Relaxed structures from a DFT study of interstitial Cl in Si2CN4 (Aea2)

They can include metastable forms and reference structures, such as a clean host or a free molecule. Learned potentials proposed many of the starting structures, and made any amorphous part.

A periodic cell (C12ClN48Si24, charge -1), relaxed in r2SCAN:
85
Lattice="10.9346 0 0 5.4673 -6.963 -7.2743 5.4673 6.963 -7.2743" pbc="T T T"
C 10.999 -0.005 -14.288
C 16.383 0.025 -14.322
C 19.095 -0.051 -11.904
C 13.639 0.019 -11.889
N 18.908 1.138 -11.92
N 13.484 1.217 -11.903
N 13.787 -1.182 -11.823
N 19.264 -1.242 -11.831
Si 7.679 -4.194 -9.704
Si 13.156 -4.193 -9.683
Si 10.435 -2.83 -9.721
Si 15.881 -2.827 -9.69
Si 11.487 2.841 -9.717
Si 16.958 2.808 -9.694
Si 8.749 4.115 -9.711
Si 14.241 4.161 -9.646
C 10.953 -0.001 -9.513
C 16.417 -0.013 -9.453
N 11.136 1.192 -9.538
N 10.771 -1.191 -9.438
N 16.218 -1.2 -9.405
N 16.612 1.175 -9.443
N 8.941 -3.28 -8.976
N 14.374 -3.207 -8.955
N 11.649 -3.779 -8.945
N 17.111 -3.781 -8.943
N 7.523 3.189 -8.949
N 12.997 3.184 -8.943
N 10.258 3.767 -8.937
N 15.752 3.754 -8.921
N 8.433 -1.157 -7.421
Si 6.013 -4.123 -7.258
Si 11.463 -4.124 -7.271
Si 8.755 -2.801 -7.331
Si 14.201 -2.825 -7.286
C 8.311 0.032 -7.286
Si 7.708 2.822 -7.28
Si 13.153 2.818 -7.267
Si 10.417 4.157 -7.27
N 8.216 1.227 -7.159
Si 15.922 4.126 -7.248
N 13.749 -1.21 -7.112
C 13.63 -0.012 -7.077
N 5.683 -5.768 -6.985
N 11.023 -5.737 -6.998
N 13.478 1.183 -7.014
N 5.388 5.759 -6.983
N 10.801 5.788 -7.035
N 12.986 -3.798 -6.525
N 7.531 -3.714 -6.519
N 15.714 -3.164 -6.526
N 10.254 -3.133 -6.522
N 6.196 3.135 -6.513
N 11.638 3.195 -6.518
N 8.899 3.82 -6.513
N 14.389 3.769 -6.521
Si 13.137 -4.18 -4.853
Si 7.683 -4.082 -4.839
Si 10.422 -2.81 -4.834
Si 4.904 -2.731 -4.844
Si 5.988 2.728 -4.834
Si 11.47 2.822 -4.847
Si 8.719 4.146 -4.827
Si 14.227 4.11 -4.842
Cl 7.51 -0.49 -4.65
N 10.839 -1.194 -4.559
N 4.842 -1.083 -4.622
C 5.536 -0.028 -4.62
C 10.937 0.007 -4.606
N 5.346 1.222 -4.572
N 11.043 1.208 -4.594
N 11.628 -3.804 -4.1
N 6.175 -3.687 -4.1
N 3.434 -3.276 -4.085
N 7.537 3.109 -4.091
N 12.999 3.134 -4.104
N 4.827 3.826 -4.122
N 10.263 3.814 -4.1
N 8.931 -3.182 -4.049
C 2.707 -0.047 -2.192
N 2.918 -1.23 -2.145
N 2.462 1.131 -2.15
C 8.274 -0.016 -1.995
N 8.044 1.169 -1.985
N 8.526 -1.194 -1.882

A periodic cell (C12ClN48Si24, charge -1), relaxed in r2SCAN:
85
Lattice="10.9346 0 0 5.4673 -6.963 -7.2743 5.4673 6.963 -7.2743" pbc="T T T"
C 11.006 -0.051 -14.277
C 16.355 -0.016 -14.306
N 13.912 -1.152 -12.004
N 19.323 -1.193 -11.86
C 13.719 0.034 -11.943
C 19.108 -0.009 -11.879
N 13.544 1.228 -11.841
N 18.884 1.177 -11.847
Si 7.65 -4.143 -9.697
Si 10.418 -2.831 -9.729
Si 15.871 -2.767 -9.684
Si 11.474 2.822 -9.687
Si 16.905 2.889 -9.699
Si 8.724 4.162 -9.702
Si 14.187 4.236 -9.674
Si 13.143 -4.069 -9.637
N 16.297 -1.143 -9.481
C 10.979 -0.01 -9.47
C 16.413 0.058 -9.487
N 11.218 1.173 -9.46
N 10.756 -1.193 -9.422
N 16.528 1.257 -9.443
N 8.908 -3.232 -8.969
N 11.609 -3.778 -8.91
N 17.074 -3.756 -8.931
N 14.351 -3.062 -8.914
N 7.445 3.326 -8.946
N 12.968 3.259 -8.935
N 10.217 3.737 -8.935
N 15.692 3.834 -8.929
N 8.262 1.147 -7.795
C 8.31 -0.025 -7.476
Si 5.987 -4.161 -7.262
Si 11.448 -4.153 -7.251
Si 8.726 -2.83 -7.308
Si 7.695 2.698 -7.341
Si 13.145 2.856 -7.271
Si 10.371 4.106 -7.26
Si 14.193 -2.785 -7.229
N 8.363 -1.198 -7.205
Si 15.928 4.085 -7.232
N 13.489 1.21 -7.093
N 5.634 -5.807 -7.009
N 11.084 -5.788 -6.975
C 13.67 0.024 -7.008
N 10.685 5.758 -7.033
N 13.845 -1.165 -6.873
N 5.452 5.707 -6.939
N 7.505 -3.775 -6.52
N 12.966 -3.776 -6.507
N 10.223 -3.182 -6.514
N 15.704 -3.197 -6.5
N 6.166 2.987 -6.536
N 11.633 3.203 -6.505
N 8.875 3.671 -6.504
N 14.38 3.785 -6.509
Cl 7.807 0.769 -4.969
Si 10.381 -2.782 -4.852
Si 7.676 -4.113 -4.836
Si 13.105 -4.149 -4.833
Si 4.919 -2.823 -4.829
Si 6.031 2.613 -4.821
Si 11.463 2.843 -4.829
Si 8.695 4.129 -4.844
Si 14.244 4.132 -4.827
N 10.799 -1.171 -4.622
C 10.964 0.023 -4.623
N 11.166 1.207 -4.564
N 5.206 -1.19 -4.54
C 5.135 0.013 -4.536
N 5.022 1.225 -4.475
N 6.154 -3.77 -4.087
N 11.591 -3.755 -4.104
N 3.408 -3.211 -4.089
N 8.869 -3.113 -4.08
N 12.979 3.201 -4.09
N 4.827 3.793 -4.124
N 10.225 3.795 -4.08
N 7.439 3.336 -3.989
N 3.041 -1.141 -2.227
C 2.74 0.023 -2.195
N 8.376 -1.095 -2.125
C 8.238 0.104 -2.08
N 2.439 1.185 -2.101
N 8.114 1.299 -1.942

A periodic cell (C12ClN48Si24, charge -1), relaxed in r2SCAN:
85
Lattice="10.9346 0 0 5.4673 -6.963 -7.2743 5.4673 6.963 -7.2743" pbc="T T T"
C 10.97 -0.036 -14.31
C 16.368 -0.015 -14.28
N 13.974 -1.2 -11.957
N 19.324 -1.122 -11.94
C 13.72 -0.023 -11.911
C 19.171 0.069 -11.899
N 13.48 1.164 -11.82
N 19.03 1.263 -11.805
Si 7.673 -4.092 -9.701
Si 10.398 -2.779 -9.693
Si 15.865 -2.829 -9.713
Si 16.91 2.842 -9.719
Si 11.459 2.855 -9.692
Si 8.716 4.205 -9.701
Si 14.192 4.22 -9.693
Si 13.107 -4.124 -9.646
N 16.25 -1.189 -9.543
C 16.381 0.012 -9.542
N 16.501 1.211 -9.5
N 10.783 -1.154 -9.436
C 10.961 0.037 -9.443
N 11.155 1.225 -9.39
N 8.888 -3.145 -8.95
N 7.455 3.302 -8.97
N 11.588 -3.751 -8.913
N 17.086 -3.773 -8.935
N 14.352 -3.143 -8.936
N 12.961 3.263 -8.949
N 10.22 3.793 -8.943
N 15.694 3.794 -8.947
N 7.976 1.102 -7.692
Si 5.991 -4.163 -7.265
Si 11.44 -4.146 -7.251
Si 8.705 -2.816 -7.273
Si 14.2 -2.801 -7.26
C 8.136 -0.044 -7.324
Si 7.662 2.729 -7.344
Si 13.15 2.844 -7.292
Si 10.382 4.109 -7.256
Si 15.901 4.109 -7.267
N 8.247 -1.223 -7.094
C 13.72 0.026 -7.073
N 13.599 1.222 -7.144
N 5.59 -5.794 -7.027
N 11.064 -5.781 -6.962
N 13.854 -1.17 -6.96
N 5.42 5.723 -6.985
N 10.735 5.751 -6.989
N 7.513 -3.826 -6.517
N 12.967 -3.762 -6.517
N 10.22 -3.166 -6.516
N 15.712 -3.185 -6.512
N 6.154 3.077 -6.52
N 11.627 3.145 -6.523
N 8.871 3.682 -6.529
N 14.364 3.807 -6.522
Si 8.724 4.069 -4.851
Si 14.208 4.201 -4.853
Si 7.672 -4.161 -4.831
Si 13.13 -4.098 -4.836
Si 4.944 -2.78 -4.846
Si 10.395 -2.788 -4.848
Cl 8.549 0.75 -4.822
Si 5.981 2.813 -4.814
Si 11.511 2.761 -4.839
N 5.359 -1.162 -4.614
N 10.92 -1.221 -4.565
C 5.42 0.042 -4.564
C 11.164 -0.04 -4.601
N 11.592 1.094 -4.567
N 5.436 1.245 -4.45
N 6.145 -3.778 -4.098
N 11.595 -3.794 -4.119
N 3.41 -3.103 -4.108
N 8.874 -3.146 -4.093
N 12.981 3.287 -4.083
N 10.233 3.669 -4.094
N 4.779 3.85 -4.102
N 7.433 3.301 -4.013
N 2.969 -1.119 -2.155
C 2.782 0.07 -2.181
N 8.416 -1.114 -2.116
C 8.18 0.068 -2.066
N 2.612 1.26 -2.137
N 7.932 1.239 -1.874

A periodic cell (C12ClN48Si24, charge +1), relaxed in r2SCAN:
85
Lattice="10.9346 0 0 5.4673 -6.963 -7.2743 5.4673 6.963 -7.2743" pbc="T T T"
C 16.388 0 -14.317
Cl 12.132 -1.089 -12.958
N 19.324 -1.198 -11.872
C 19.145 -0.006 -11.895
N 18.976 1.188 -11.866
N 13.92 -1.14 -11.724
C 13.936 0.094 -11.713
N 13.783 1.277 -11.728
Si 7.674 -4.148 -9.72
Si 13.144 -4.115 -9.706
Si 10.406 -2.835 -9.713
Si 15.878 -2.778 -9.708
Si 11.468 2.799 -9.698
Si 16.941 2.833 -9.713
Si 8.735 4.144 -9.709
Si 14.19 4.194 -9.703
N 10.776 -1.207 -9.472
N 16.229 -1.156 -9.451
C 10.945 -0.015 -9.466
C 16.387 0.037 -9.454
N 11.12 1.177 -9.403
N 16.524 1.232 -9.403
N 11.629 -3.787 -8.955
N 17.111 -3.721 -8.968
N 8.896 -3.2 -8.959
N 14.366 -3.152 -8.955
N 7.52 3.171 -8.956
N 12.987 3.191 -8.971
N 10.251 3.786 -8.961
N 15.719 3.82 -8.978
C 16.176 -6.912 -7.262
N 16.316 -5.743 -7.331
Si 5.981 -4.086 -7.321
Si 11.466 -4.147 -7.28
Si 8.719 -2.849 -7.286
Si 14.194 -2.805 -7.274
Si 7.673 2.788 -7.284
Si 13.122 2.814 -7.295
Si 10.4 4.146 -7.284
Si 15.834 4.057 -7.303
N 11.094 -5.771 -7.022
N 8.26 -1.246 -6.999
N 13.842 -1.186 -6.983
C 8.163 -0.041 -7.042
C 13.679 0.007 -7.037
N 8.056 1.161 -7.026
N 13.52 1.201 -7.03
N 5.28 5.789 -6.963
N 10.739 5.771 -6.994
N 6.131 3.132 -6.551
N 7.509 -3.889 -6.537
N 12.984 -3.788 -6.533
N 10.236 -3.182 -6.533
N 15.716 -3.176 -6.522
N 11.616 3.174 -6.539
N 8.881 3.783 -6.52
N 14.339 3.785 -6.54
Si 13.134 -4.149 -4.856
Si 10.415 -2.787 -4.866
Si 6.006 2.792 -4.854
Si 11.47 2.82 -4.862
Si 14.2 4.134 -4.856
Si 7.705 -4.113 -4.832
Si 4.951 -2.837 -4.841
Si 8.773 4.132 -4.843
N 5.38 -1.231 -4.553
N 10.848 -1.181 -4.625
C 5.533 -0.035 -4.598
C 10.947 0.019 -4.631
N 5.7 1.159 -4.579
N 11.047 1.218 -4.57
N 6.161 -3.856 -4.117
N 11.613 -3.784 -4.113
N 3.428 -3.184 -4.11
N 8.871 -3.065 -4.12
N 7.516 3.221 -4.109
N 12.986 3.164 -4.119
N 4.773 3.742 -4.111
N 10.274 3.811 -4.105
N 2.87 -1.201 -2.155
C 2.7 -0.009 -2.192
C 8.23 0.035 -2.172
N 2.51 1.182 -2.158
N 8.082 1.226 -2.216
N 8.407 -1.155 -2.044

A periodic cell (C12ClN48Si24, charge +1), relaxed in r2SCAN:
85
Lattice="10.9346 0 0 5.4673 -6.963 -7.2743 5.4673 6.963 -7.2743" pbc="T T T"
C 10.934 -0.012 -14.353
Cl 16.531 -0.878 -12.384
C 19.31 0.054 -11.889
N 13.457 1.111 -11.879
N 19.079 1.236 -11.908
N 13.635 -1.297 -11.754
N 19.531 -1.127 -11.82
C 13.539 -0.094 -11.845
N 16.298 -1.211 -9.815
Si 13.124 -4.15 -9.705
Si 7.666 -4.074 -9.703
Si 15.844 -2.872 -9.732
Si 10.383 -2.741 -9.727
Si 16.925 2.789 -9.681
Si 11.43 2.858 -9.681
Si 14.184 4.135 -9.702
Si 8.687 4.213 -9.693
N 10.74 -1.111 -9.493
C 16.448 -0.031 -9.549
C 10.856 0.084 -9.432
N 16.618 1.14 -9.332
N 10.962 1.282 -9.304
N 11.634 -3.659 -8.978
N 10.239 3.915 -8.951
N 17.085 -3.748 -8.935
N 14.34 -3.16 -8.949
N 8.88 -3.112 -8.943
N 7.503 3.192 -8.948
N 12.945 3.208 -8.939
N 15.693 3.746 -8.949
N 10.99 -5.704 -7.407
C 10.889 -6.865 -7.28
Si 5.98 -4.153 -7.273
Si 11.452 -3.994 -7.335
Si 8.689 -2.804 -7.256
Si 14.195 -2.805 -7.272
Si 7.65 2.824 -7.272
Si 13.119 2.836 -7.272
Si 10.361 4.11 -7.269
Si 15.858 4.136 -7.279
N 5.329 5.754 -7.058
N 5.607 -5.778 -7.046
N 8.317 -1.184 -6.958
N 13.837 -1.177 -7.01
C 8.204 0.017 -7.006
C 13.655 0.016 -7.045
N 8.096 1.219 -6.993
N 13.48 1.209 -7.028
N 10.831 5.854 -6.869
N 7.495 -3.812 -6.515
N 12.944 -3.774 -6.534
N 10.214 -3.181 -6.509
N 15.695 -3.187 -6.518
N 6.128 3.15 -6.528
N 11.59 3.197 -6.518
N 8.852 3.838 -6.52
N 14.328 3.818 -6.528
Si 5.937 2.773 -4.854
Si 14.202 4.18 -4.852
Si 7.641 -4.203 -4.84
Si 13.139 -4.129 -4.847
Si 10.381 -2.865 -4.821
Si 4.926 -2.833 -4.843
Si 11.452 2.768 -4.847
Si 8.656 4.069 -4.817
N 11.272 1.104 -4.658
N 5.385 -1.237 -4.567
C 11.005 -0.07 -4.621
C 5.436 -0.034 -4.623
N 5.486 1.169 -4.613
N 10.765 -1.25 -4.532
N 11.603 -3.86 -4.097
N 6.119 -3.838 -4.096
N 8.864 -3.232 -4.092
N 3.387 -3.117 -4.092
N 7.463 3.059 -4.116
N 12.933 3.273 -4.098
N 10.145 3.583 -4.074
N 4.76 3.777 -4.099
N 8.401 -1.18 -2.2
C 8.183 0.005 -2.166
C 2.706 0.064 -2.199
N 2.597 1.262 -2.21
N 2.833 -1.136 -2.113
N 7.951 1.188 -2.058

A periodic cell (C12ClN48Si24, atomic moments summing to 0.7 μB), relaxed in r2SCAN:
85
Lattice="10.9346 0 0 5.4673 -6.963 -7.2743 5.4673 6.963 -7.2743" pbc="T T T"
C 16.551 -0.049 -14.326
C 21.673 0.045 -14.343
Cl 13.628 -0.036 -13.983
C 13.65 -0.026 -12.175
C 19.132 -0.013 -11.881
N 19.333 -1.2 -11.848
N 18.926 1.173 -11.848
N 13.911 -1.152 -11.579
N 13.411 1.118 -11.594
Si 7.675 -4.143 -9.713
Si 13.139 -4.143 -9.705
Si 10.401 -2.822 -9.698
Si 15.883 -2.823 -9.696
Si 11.451 2.808 -9.697
Si 16.938 2.811 -9.697
Si 8.731 4.139 -9.717
Si 14.192 4.115 -9.711
C 10.906 0.003 -9.456
C 16.427 -0.013 -9.453
N 10.775 -1.195 -9.449
N 16.287 -1.21 -9.408
N 11.017 1.203 -9.4
N 16.576 1.183 -9.437
N 11.624 -3.79 -8.952
N 17.094 -3.807 -8.954
N 10.248 3.807 -8.955
N 15.708 3.774 -8.956
N 8.884 -3.178 -8.945
N 14.373 -3.205 -8.944
N 7.52 3.178 -8.948
N 12.964 3.176 -8.945
Si 5.964 -4.151 -7.278
Si 11.478 -4.169 -7.281
Si 8.714 -2.84 -7.265
Si 14.195 -2.821 -7.275
Si 7.685 2.833 -7.27
Si 13.137 2.793 -7.276
Si 10.436 4.138 -7.274
Si 15.849 4.157 -7.285
C 13.657 -0.017 -7.057
N 11.172 -5.811 -7.032
N 5.364 -5.713 -7.027
N 8.331 -1.208 -6.981
N 13.755 -1.217 -7.014
C 8.188 -0.007 -7.018
N 8.041 1.194 -6.996
N 13.555 1.182 -7.033
N 11.005 5.709 -7.004
N 16.087 5.811 -7.049
N 7.496 -3.84 -6.52
N 12.989 -3.805 -6.527
N 10.24 -3.218 -6.532
N 15.731 -3.111 -6.537
N 11.608 3.103 -6.534
N 6.167 3.229 -6.53
N 8.909 3.81 -6.516
N 14.348 3.764 -6.525
Si 13.137 -4.161 -4.853
Si 4.934 -2.807 -4.852
Si 10.393 -2.848 -4.859
Si 6.007 2.834 -4.862
Si 11.468 2.791 -4.85
Si 14.199 4.136 -4.854
Si 7.647 -4.207 -4.84
Si 8.754 4.175 -4.836
N 10.683 -1.203 -4.614
C 5.5 0 -4.613
C 10.895 -0.016 -4.602
N 5.702 1.188 -4.641
N 5.299 -1.187 -4.527
N 11.101 1.171 -4.53
N 6.144 -3.801 -4.107
N 11.63 -3.776 -4.098
N 8.891 -3.264 -4.106
N 3.432 -3.212 -4.11
N 7.512 3.229 -4.103
N 12.972 3.189 -4.109
N 4.774 3.76 -4.098
N 10.259 3.783 -4.103
N 2.834 -1.201 -2.311
N 8.361 -1.209 -2.256
C 2.738 0 -2.335
C 8.191 -0.015 -2.269
N 2.639 1.199 -2.286
N 8.015 1.178 -2.241

A periodic cell (C12ClN48Si24, charge -1), relaxed in r2SCAN:
85
Lattice="10.9346 0 0 5.4673 -6.963 -7.2743 5.4673 6.963 -7.2743" pbc="T T T"
C 10.975 -0.026 -14.312
C 16.38 0.012 -14.311
N 13.843 -1.206 -11.863
N 19.253 -1.202 -11.905
C 13.683 -0.007 -11.883
C 19.149 -0.003 -11.927
N 19.046 1.196 -11.882
N 13.524 1.192 -11.846
Si 7.673 -4.152 -9.715
Si 13.149 -4.243 -9.683
Si 10.422 -2.813 -9.708
Si 15.864 -2.848 -9.715
Si 11.498 2.836 -9.714
Si 16.94 2.801 -9.71
Si 8.754 4.144 -9.712
Si 14.218 4.236 -9.683
N 16.236 -1.21 -9.512
C 10.933 0.012 -9.477
C 16.427 -0.021 -9.483
N 11.131 1.2 -9.494
N 10.73 -1.175 -9.403
N 16.623 1.167 -9.398
N 11.633 -3.773 -8.957
N 17.101 -3.781 -8.952
N 8.915 -3.229 -8.971
N 14.354 -3.19 -8.97
N 7.513 3.216 -8.972
N 13.008 3.188 -8.973
N 10.263 3.773 -8.952
N 15.735 3.766 -8.957
Si 6.012 -4.162 -7.278
Si 11.466 -4.142 -7.289
Si 8.738 -2.834 -7.304
Si 14.207 -2.833 -7.298
Si 7.69 2.811 -7.307
Si 13.158 2.825 -7.304
Si 10.413 4.147 -7.276
Si 15.899 4.128 -7.287
N 8.288 -1.214 -7.207
C 8.209 -0.013 -7.228
N 8.129 1.189 -7.221
C 13.681 -0.005 -7.076
N 13.5 1.187 -7.06
N 5.648 -5.791 -7.024
N 11.035 -5.752 -6.985
N 13.863 -1.196 -7.041
N 5.399 5.736 -6.976
N 10.758 5.779 -7.012
N 7.531 -3.795 -6.527
N 12.978 -3.773 -6.53
N 10.252 -3.152 -6.537
N 15.721 -3.197 -6.537
N 6.177 3.134 -6.539
N 11.645 3.187 -6.539
N 8.897 3.768 -6.527
N 14.387 3.76 -6.531
Si 13.146 -4.155 -4.863
Si 4.935 -2.806 -4.867
Si 10.443 -2.819 -4.854
Si 5.982 2.806 -4.854
Si 11.494 2.793 -4.87
Si 14.217 4.146 -4.866
Si 7.707 -4.124 -4.842
Si 8.721 4.107 -4.844
N 11.06 -1.261 -4.606
N 5.204 -1.16 -4.627
C 11.121 -0.054 -4.647
C 5.315 0.039 -4.642
N 11.248 1.143 -4.638
N 5.367 1.246 -4.606
Cl 8.225 0.003 -4.359
N 11.618 -3.862 -4.121
N 6.18 -3.742 -4.113
N 3.427 -3.186 -4.109
N 8.923 -3.144 -4.098
N 7.501 3.136 -4.097
N 12.998 3.185 -4.111
N 10.246 3.721 -4.113
N 4.809 3.85 -4.119
C 8.217 -0.002 -2.399
N 2.974 -1.185 -2.163
C 2.745 -0.004 -2.199
N 2.516 1.177 -2.171
N 8.428 -1.165 -1.923
N 8.001 1.158 -1.918

A periodic cell (C12ClN48Si24, charge +1), relaxed in HSE06:
85
Lattice="10.9346 0 0 5.4673 -6.963 -7.2743 5.4673 6.963 -7.2743" pbc="T T T"
C 10.984 -0.035 -14.361
C 16.322 0.023 -14.257
N 19.41 -1.097 -11.887
C 13.523 -0.136 -11.859
C 19.173 0.079 -11.901
N 13.454 1.055 -11.904
N 18.94 1.252 -11.868
N 13.573 -1.352 -11.765
Si 7.667 -4.08 -9.708
Si 10.403 -2.781 -9.679
Si 15.854 -2.785 -9.714
Si 11.449 2.821 -9.681
Si 16.926 2.867 -9.74
Si 14.185 4.128 -9.708
Si 8.737 4.223 -9.721
C 16.385 0.041 -9.553
Si 13.127 -4.229 -9.504
N 16.169 -1.142 -9.538
N 16.595 1.22 -9.532
N 10.804 -1.175 -9.395
C 10.942 0.016 -9.415
N 11.09 1.203 -9.379
N 17.082 -3.727 -8.958
N 14.337 -3.161 -8.953
N 7.473 3.315 -8.982
N 10.237 3.813 -8.951
N 15.692 3.777 -8.953
N 11.591 -3.784 -8.931
N 8.885 -3.132 -8.947
N 12.962 3.206 -8.94
N 8.063 1.14 -7.513
Si 7.667 2.781 -7.368
Si 5.988 -4.171 -7.3
Si 8.69 -2.811 -7.266
Si 14.202 -2.783 -7.263
C 8.158 -0.032 -7.275
Si 13.152 2.846 -7.27
Si 15.904 4.132 -7.285
Si 10.392 4.158 -7.273
Si 11.426 -4.128 -7.239
N 5.595 -5.803 -7.105
N 11.047 -5.756 -6.965
N 8.251 -1.197 -6.985
N 13.896 -1.149 -7
C 13.711 0.036 -7.041
N 13.537 1.221 -7.033
N 5.443 5.729 -7.023
N 10.65 5.801 -6.944
N 7.505 -3.841 -6.529
N 12.955 -3.731 -6.535
N 15.706 -3.216 -6.531
N 10.214 -3.137 -6.525
N 6.162 3.086 -6.531
N 11.636 3.219 -6.524
N 8.876 3.706 -6.531
N 14.386 3.811 -6.518
Si 7.657 -4.227 -4.855
Si 13.125 -4.083 -4.858
Si 4.955 -2.86 -4.862
Si 10.357 -2.772 -4.854
Si 5.845 2.715 -4.888
Si 11.523 2.832 -4.854
Si 8.75 4.117 -4.881
Si 14.235 4.232 -4.854
N 5.404 -1.233 -4.633
N 10.615 -1.115 -4.59
C 5.361 -0.043 -4.63
C 11.004 0.021 -4.613
N 5.316 1.165 -4.57
N 11.364 1.167 -4.59
Cl 8.291 1.334 -4.621
N 6.148 -3.847 -4.099
N 11.615 -3.691 -4.125
N 8.868 -3.246 -4.099
N 3.428 -3.135 -4.115
N 7.563 2.844 -4.099
N 12.999 3.3 -4.096
N 10.228 3.736 -4.109
N 4.83 3.834 -4.098
N 8.362 -1.181 -2.209
N 2.98 -1.099 -2.217
C 2.763 0.08 -2.223
N 2.556 1.258 -2.182
C 8.171 -0.024 -2.008
N 7.978 1.152 -1.784

A periodic cell (C12ClN48Si24, net moment 1 μB), relaxed in HSE06:
85
Lattice="10.9346 0 0 5.4673 -6.963 -7.2743 5.4673 6.963 -7.2743" pbc="T T T"
C 10.977 -0.037 -14.343
C 16.327 0.009 -14.264
N 13.726 -1.282 -11.855
N 19.388 -1.104 -11.907
C 13.61 -0.081 -11.892
C 19.164 0.072 -11.905
N 13.488 1.115 -11.884
N 18.946 1.249 -11.856
Si 7.66 -4.08 -9.704
Si 10.399 -2.788 -9.688
Si 15.844 -2.804 -9.714
Si 11.445 2.831 -9.685
Si 16.913 2.859 -9.729
Si 8.724 4.217 -9.709
Si 14.178 4.168 -9.691
Si 13.111 -4.199 -9.589
N 16.184 -1.157 -9.542
C 16.38 0.029 -9.549
N 16.57 1.212 -9.522
N 10.796 -1.171 -9.415
C 10.942 0.019 -9.432
N 11.097 1.206 -9.397
N 7.454 3.323 -8.972
N 11.585 -3.777 -8.923
N 17.078 -3.735 -8.945
N 14.334 -3.165 -8.947
N 8.882 -3.141 -8.947
N 12.954 3.219 -8.941
N 10.223 3.802 -8.944
N 15.682 3.775 -8.945
N 8.036 1.133 -7.601
Si 7.659 2.768 -7.355
Si 5.984 -4.165 -7.284
Si 8.694 -2.809 -7.27
Si 14.191 -2.797 -7.266
C 8.156 -0.028 -7.329
Si 13.141 2.844 -7.273
Si 10.373 4.14 -7.26
Si 15.897 4.119 -7.273
Si 11.426 -4.138 -7.245
N 5.607 -5.804 -7.079
C 13.702 0.028 -7.057
N 13.533 1.214 -7.068
N 11.05 -5.768 -6.958
N 8.27 -1.191 -7.042
N 13.879 -1.158 -7.002
N 5.42 5.729 -7.013
N 10.659 5.787 -6.967
N 7.499 -3.816 -6.519
N 12.948 -3.737 -6.522
N 10.208 -3.155 -6.517
N 15.697 -3.211 -6.522
N 6.156 3.085 -6.526
N 11.625 3.203 -6.52
N 8.868 3.684 -6.518
N 14.37 3.805 -6.519
Si 4.942 -2.826 -4.855
Si 14.225 4.216 -4.852
Si 7.659 -4.192 -4.842
Si 13.119 -4.088 -4.848
Si 10.365 -2.774 -4.85
Si 5.918 2.746 -4.847
Si 11.51 2.817 -4.845
Si 8.706 4.065 -4.85
Cl 8.369 0.919 -4.704
N 5.37 -1.201 -4.626
N 10.721 -1.142 -4.596
C 5.352 -0.005 -4.613
C 11.071 0.005 -4.613
N 11.442 1.146 -4.584
N 5.313 1.199 -4.55
N 6.141 -3.813 -4.097
N 11.601 -3.722 -4.118
N 8.861 -3.19 -4.091
N 3.416 -3.131 -4.106
N 12.982 3.305 -4.087
N 10.218 3.708 -4.1
N 4.804 3.833 -4.1
N 7.474 3.064 -4.049
N 2.979 -1.099 -2.21
C 2.761 0.079 -2.213
N 2.553 1.257 -2.167
N 8.371 -1.159 -2.127
C 8.164 0.011 -1.992
N 7.955 1.184 -1.795

A periodic cell (C12ClN48Si24, charge -1), relaxed in HSE06:
85
Lattice="10.9346 0 0 5.4673 -6.963 -7.2743 5.4673 6.963 -7.2743" pbc="T T T"
C 16.394 -0.012 -14.493
C 10.92 -0.005 -14.357
N 13.554 -1.252 -11.891
N 19.396 -1.156 -11.908
C 13.487 -0.052 -11.928
C 19.281 0.037 -11.921
N 13.357 1.139 -11.924
N 19.221 1.237 -11.892
Cl 16.374 0.006 -11.611
Si 13.133 -4.162 -9.704
Si 7.639 -4.129 -9.71
Si 10.383 -2.818 -9.707
Si 15.854 -2.723 -9.68
C 16.388 -0.002 -9.688
Si 16.92 2.717 -9.681
Si 11.461 2.81 -9.71
Si 14.205 4.117 -9.711
Si 8.712 4.15 -9.701
C 10.924 -0.004 -9.477
N 11.155 1.17 -9.453
N 10.692 -1.179 -9.447
N 16.173 -1.158 -9.214
N 16.608 1.152 -9.208
N 17.066 -3.769 -8.968
N 11.626 -3.744 -8.965
N 14.34 -3.201 -8.951
N 7.499 3.193 -8.951
N 10.219 3.731 -8.963
N 15.713 3.767 -8.965
N 8.878 -3.197 -8.946
N 12.966 3.188 -8.946
Si 11.444 -4.152 -7.302
Si 5.976 -4.14 -7.302
Si 8.72 -2.816 -7.272
Si 14.171 -2.832 -7.283
Si 7.67 2.819 -7.285
Si 13.127 2.801 -7.274
Si 10.399 4.13 -7.298
Si 15.865 4.131 -7.295
N 11.013 -5.781 -7.215
N 10.839 5.756 -7.203
N 5.635 -5.783 -7.069
N 16.204 5.773 -7.053
N 8.372 -1.18 -7.02
N 13.747 -1.217 -6.984
C 8.215 0.009 -7.041
C 13.632 -0.024 -7.042
N 8.087 1.201 -6.995
N 13.489 1.167 -7.035
N 7.486 -3.773 -6.533
N 12.955 -3.82 -6.533
N 10.234 -3.199 -6.522
N 15.681 -3.209 -6.525
N 6.162 3.197 -6.524
N 11.61 3.173 -6.522
N 8.887 3.801 -6.53
N 14.353 3.762 -6.53
Si 7.644 -4.169 -4.866
Si 13.155 -4.156 -4.851
Si 4.92 -2.816 -4.862
Si 5.987 2.807 -4.859
Si 14.198 4.157 -4.862
Si 10.416 -2.855 -4.841
Si 11.428 2.837 -4.838
Si 8.691 4.144 -4.849
C 5.453 -0.003 -4.657
N 5.342 -1.195 -4.641
N 10.757 -1.199 -4.601
C 10.919 -0.007 -4.615
N 5.562 1.19 -4.616
N 11.08 1.185 -4.581
N 6.142 -3.772 -4.104
N 11.639 -3.82 -4.092
N 8.893 -3.244 -4.107
N 3.399 -3.122 -4.111
N 7.511 3.11 -4.114
N 12.953 3.223 -4.108
N 4.77 3.771 -4.103
N 10.21 3.813 -4.094
N 8.375 -1.202 -2.244
C 2.732 0.01 -2.207
C 8.18 -0.02 -2.213
N 2.529 1.191 -2.23
N 2.937 -1.17 -2.137
N 7.98 1.161 -2.135
